Relaxed structures: LaBN2

In LaBN2, one N atom in 12 (site 5 of 6) was replaced by C, O or S. All runs used one cell of 24 atoms, in which the atoms and the lattice relaxed.

LaBN2 (P-1), relaxed in PBEsol (Quantum ESPRESSO):
{"group": "P-1", "cell": {"a": 6.557, "b": 6.834, "c": 7.761, "alpha": 105.95, "beta": 90.6, "gamma": 115.59}, "sites": [["B", "2i", 0.1013, 0.7899, 0.672], ["B", "2i", 0.1018, 0.7769, 0.9855], ["B", "2i", 0.2673, 0.4221, 0.2262], ["La", "2i", 0.0561, 0.3339, 0.7015], ["La", "2i", 0.4606, 0.2146, 0.9386], ["La", "2i", 0.4707, 0.2201, 0.4222], ["N", "2i", 0.1455, 0.3712, 0.3804], ["N", "2i", 0.1476, 0.3641, 0.0436], ["N", "2i", 0.2292, 0.7818, 0.8276], ["N", "2i", 0.2344, 0.9503, 0.5799], ["N", "2i", 0.2394, 0.9144, 0.1601], ["N", "2i", 0.4844, 0.4813, 0.7484]]}

C substituting for N (site 5 of 6) in LaBN2 (P-1), 1 in 12, spin-polarized, relaxed in PBEsol (Quantum ESPRESSO):
24
Lattice="6.5274 -0.0052 0.0291 -2.9795 6.2082 0.0196 -0.0468 -2.3802 7.4071" pbc="T T T"
B 5.239 1.386 0.198
N -0.114 2.24 0.39
La 1.195 4.743 0.478
N -1.201 5.327 1.177
N 4.367 0.945 1.323
B 0.494 2.103 1.724
N 1.835 2.624 1.9
La 4.184 3.404 2.233
B 5.224 0.508 2.474
N -0.174 1.393 2.842
N 4.817 -0.695 3.148
La 2.388 0.337 3.141
La 1.083 3.425 4.263
N -1.321 4.493 4.272
N 3.692 2.393 4.608
B -1.724 3.298 4.973
La -0.713 0.442 5.226
N 1.679 1.182 5.563
B 3.017 1.729 5.75
N -0.87 2.9 6.134
C 4.714 -1.548 6.282
La 2.282 -0.887 6.975
N 3.629 1.643 7.096
B -1.708 2.487 7.297

O substituting for N (site 5 of 6) in LaBN2 (P-1), 1 in 12, relaxed in PBEsol (Quantum ESPRESSO):
24
Lattice="6.535 0.0079 0.0328 -2.9714 6.1873 -0.0581 -0.047 -2.4654 7.3761" pbc="T T T"
B 5.245 1.328 0.162
N -0.1 2.122 0.309
La 1.163 4.635 0.483
N -1.197 5.289 1.111
N 4.429 0.855 1.269
B 0.493 2.062 1.677
N 1.857 2.555 1.84
La 4.205 3.402 2.182
B 5.264 0.465 2.446
N -0.156 1.35 2.808
La 2.412 0.319 3.123
N 4.849 -0.725 3.153
La 1.097 3.394 4.187
N -1.328 4.478 4.236
N 3.619 2.451 4.57
B -1.748 3.271 4.908
La -0.655 0.386 5.144
N 1.648 1.166 5.515
B 3.008 1.673 5.681
N -0.867 2.823 6.033
O 4.729 -1.494 6.258
La 2.288 -0.973 6.91
N 3.648 1.538 7.005
B -1.703 2.387 7.2

S substituting for N (site 5 of 6) in LaBN2 (P-1), 1 in 12, relaxed in PBEsol (Quantum ESPRESSO):
24
Lattice="6.454 -0.0258 0.0849 -2.9642 6.2941 0 0.0275 -2.4031 7.6111" pbc="T T T"
B 5.229 1.433 0.488
N -0.145 2.378 0.552
La 1.138 4.729 0.56
N -1.274 5.424 1.124
N 4.363 0.884 1.492
B 0.519 2.166 1.855
N 1.876 2.638 1.97
La 4.181 3.44 2.306
B 5.219 0.47 2.654
N -0.115 1.4 2.956
La 2.37 0.299 3.222
N 4.809 -0.713 3.347
La 1.08 3.455 4.249
N -1.249 4.492 4.252
N 3.657 2.402 4.749
B -1.712 3.379 5.046
La -0.722 0.668 5.316
N 1.625 1.193 5.731
B 2.987 1.705 5.894
N -0.901 3.072 6.271
S 5.113 -1.798 6.481
La 2.224 -0.894 7.161
N 3.633 1.595 7.239
B -1.695 2.563 7.434
